Computed properties of Cd2Zn2TeS3 (Cm)

This crystal was built from BeZnTe2 (R3m) by replacing 75% of the Te by S in an ordered pattern, then replacing Be by Cd.

How was it computed?
VASP relaxed the cell in HSE06, with PBE PAW potentials (S, Zn, Cd, Te_GW), a 450 eV cutoff, Gaussian smearing of 0.02 eV, 25% exact exchange screened at 0.2 1/Å, and energies, forces and stresses corrected to twice the k-points along each axis by r2SCAN's change. That geometry also served for LDA+U (VASP; U = 7.5 eV on Zn d). A copy was also relaxed with r2SCAN (VASP).

Computing times, on virtual CPUs of a shared Intel Xeon server
Method | k-points | One run
HSE06 (VASP) | 4×3×4 | not given
r2SCAN (VASP) | 6×4×6 | not given
LDA+U (VASP) | 6×4×6 | not given
rMS-RPBEl (VASP) | 6×4×6 | not given
GLLB-SC (GPAW) | 6×4×6 | 4.1 min on 2 CPUs
One run is the wall time to compute the 8-atom cell from scratch, at fixed geometry with those k-points, plus any analysis of its bands, orbitals and charges, which differs between methods. Semilocal runs correct the energies, forces and stresses of HSE06 (VASP) for a coarse k-mesh, and a single run's time leaves them out.

Spin-orbit coupling is left out of the properties listed below, though the crystal holds Te. The formation energy's elemental references include the S8 molecule. The HSE06 k-mesh is coarse, which can put its gap about 0.05 eV off.

Where are the atoms?
The crystal is monoclinic (Cm). Its primitive cell in POSCAR format:
Cd2Zn2TeS3
1.0
2.0644 -3.5757 0
6.1838 3.5702 -0.0073
-2.0689 1.1893 6.7262
Cd Zn S Te
2 2 3 1
Direct
0.768 0.2558 0.536
0.2454 0.7504 0.4909
0.9933 0.9728 0.9866
0.4987 0.5218 0.9974
0.8189 0.9309 0.6377
0.3254 0.4525 0.6508
0.0547 0.6836 0.1095
0.5594 0.1869 0.1188

What does the calculation predict?
Property | HSE06 | r2SCAN | LDA+U
Band gap (eV) | 1.81 | 1.35 | 0.79
Formation energy (eV/atom) | −0.748 | −0.773 | n/a
Volume per atom (Å³) | 24.78 | 24.55 | n/a
Harmonic-mean electron mass (m_e) | 0.158 | 0.149 | 0.109

In HSE06 the gap is direct; the conduction edge is mainly S s, Cd s and Zn s. The hybrid DD-r2SCANH in the program VASP has no result, as it needs a permittivity, and no sound one was reached.

What is known of its stability?
At 0 K, the machine-learned potential MACE-MPA-0 finds no imaginary vibration in a supercell of 16 atoms.